Relaxed structures: BaScAu

In BaScAu, one Sc atom in 8 was replaced by Zr, Lu or Hf. All runs used one cell of 24 atoms, in which the atoms and the lattice relaxed.

BaScAu (P4/nmm), relaxed in PBEsol:
{"group": "P4/nmm", "origin": 2, "cell": {"a": 4.811, "c": 7.479}, "sites": [["Au", "2c", 0.25, 0.25, 0.8176], ["Ba", "2c", 0.25, 0.25, 0.3737], ["Sc", "2a", 0.25, 0.75, 0]]}

BaScAu (P4/nmm), relaxed in r2SCAN+SOC:
{"group": "P4/nmm", "origin": 2, "cell": {"a": 4.86, "c": 7.592}, "sites": [["Au", "2c", 0.25, 0.25, 0.8208], ["Ba", "2c", 0.25, 0.25, 0.373], ["Sc", "2a", 0.25, 0.75, 0]]}

Zr substituting for Sc in BaScAu (P4/nmm), 1 in 8, relaxed in r2SCAN:
{"group": "I-4m2", "cell": {"a": 9.77, "c": 15.18}, "sites": [["Au", "8i", 0, 0.2484, 0.0886], ["Au", "8i", 0, 0.2504, 0.589], ["Ba", "8i", 0, 0.2501, 0.3125], ["Ba", "8i", 0, 0.2509, 0.8142], ["Sc", "2b", 0, 0, 0.5], ["Sc", "4f", 0, 0.5, 0.0019], ["Sc", "8g", 0.2499, 0.2499, 0.5], ["Zr", "2a", 0, 0, 0]]}

Zr substituting for Sc in BaScAu (P4/nmm), 1 in 8, relaxed in PBEsol:
{"group": "I-4m2", "cell": {"a": 9.639, "c": 14.924}, "sites": [["Au", "8i", 0, 0.2489, 0.0902], ["Au", "8i", 0, 0.2503, 0.5908], ["Ba", "8i", 0, 0.25, 0.3127], ["Ba", "8i", 0, 0.2506, 0.8141], ["Sc", "2b", 0, 0, 0.5], ["Sc", "4f", 0, 0.5, 0.0013], ["Sc", "8g", 0.2498, 0.2498, 0.5], ["Zr", "2a", 0, 0, 0]]}

Zr substituting for Sc in BaScAu (P4/nmm), 1 in 8, relaxed in r2SCAN+SOC:
{"group": "I-4m2", "cell": {"a": 9.737, "c": 15.143}, "sites": [["Au", "8i", 0, 0.2483, 0.0888], ["Au", "8i", 0, 0.2504, 0.589], ["Ba", "8i", 0, 0.2498, 0.3125], ["Ba", "8i", 0, 0.2511, 0.8143], ["Sc", "2b", 0, 0, 0.5], ["Sc", "4f", 0, 0.5, 0.0023], ["Sc", "8g", 0.2498, 0.2498, 0.5], ["Zr", "2a", 0, 0, 0]]}

Lu substituting for Sc in BaScAu (P4/nmm), 1 in 8, relaxed in r2SCAN:
{"group": "I-4m2", "cell": {"a": 9.786, "c": 15.253}, "sites": [["Au", "8i", 0, 0.249, 0.5895], ["Au", "8i", 0, 0.2549, 0.09], ["Ba", "8i", 0, 0.2504, 0.314], ["Ba", "8i", 0, 0.2511, 0.8115], ["Lu", "2a", 0, 0, 0], ["Sc", "2b", 0, 0, 0.5], ["Sc", "4f", 0, 0.5, 0.5028], ["Sc", "8g", 0.2487, 0.2487, 0.5]]}

Lu substituting for Sc in BaScAu (P4/nmm), 1 in 8, relaxed in PBEsol:
{"group": "I-4m2", "cell": {"a": 9.652, "c": 14.992}, "sites": [["Au", "8i", 0, 0.2492, 0.5912], ["Au", "8i", 0, 0.2552, 0.092], ["Ba", "8i", 0, 0.2504, 0.3141], ["Ba", "8i", 0, 0.251, 0.8117], ["Lu", "2a", 0, 0, 0], ["Sc", "2b", 0, 0, 0.5], ["Sc", "4f", 0, 0.5, 0.5026], ["Sc", "8g", 0.2489, 0.2489, 0.5]]}

Lu substituting for Sc in BaScAu (P4/nmm), 1 in 8, relaxed in r2SCAN+SOC:
{"group": "I-4m2", "cell": {"a": 9.751, "c": 15.214}, "sites": [["Au", "8i", 0, 0.2491, 0.5897], ["Au", "8i", 0, 0.2547, 0.0903], ["Ba", "8i", 0, 0.2505, 0.3143], ["Ba", "8i", 0, 0.2509, 0.8119], ["Lu", "2a", 0, 0, 0], ["Sc", "2b", 0, 0, 0.5], ["Sc", "4f", 0, 0.5, 0.5026], ["Sc", "8g", 0.2489, 0.2489, 0.5]]}

Hf substituting for Sc in BaScAu (P4/nmm), 1 in 8, relaxed in r2SCAN:
{"group": "I-4m2", "cell": {"a": 9.756, "c": 15.182}, "sites": [["Au", "8i", 0, 0.2457, 0.0884], ["Au", "8i", 0, 0.2506, 0.5889], ["Ba", "8i", 0, 0.25, 0.3123], ["Ba", "8i", 0, 0.2508, 0.814], ["Hf", "2a", 0, 0, 0], ["Sc", "2b", 0, 0, 0.5], ["Sc", "4f", 0, 0.5, 0.0025], ["Sc", "8g", 0.2494, 0.2494, 0]]}

Hf substituting for Sc in BaScAu (P4/nmm), 1 in 8, relaxed in PBEsol:
{"group": "I-4m2", "cell": {"a": 9.627, "c": 14.929}, "sites": [["Au", "8i", 0, 0.2466, 0.0901], ["Au", "8i", 0, 0.2505, 0.5908], ["Ba", "8i", 0, 0.25, 0.3125], ["Ba", "8i", 0, 0.2506, 0.8139], ["Hf", "2a", 0, 0, 0], ["Sc", "2b", 0, 0, 0.5], ["Sc", "4f", 0, 0.5, 0.0019], ["Sc", "8g", 0.2496, 0.2496, 0]]}

Hf substituting for Sc in BaScAu (P4/nmm), 1 in 8, relaxed in r2SCAN+SOC:
{"group": "I-4m2", "cell": {"a": 9.722, "c": 15.15}, "sites": [["Au", "8i", 0, 0.2455, 0.0887], ["Au", "8i", 0, 0.2507, 0.5889], ["Ba", "8i", 0, 0.2497, 0.3124], ["Ba", "8i", 0, 0.2511, 0.8142], ["Hf", "2a", 0, 0, 0], ["Sc", "2b", 0, 0, 0.5], ["Sc", "4f", 0, 0.5, 0.003], ["Sc", "8g", 0.2492, 0.2492, 0]]}
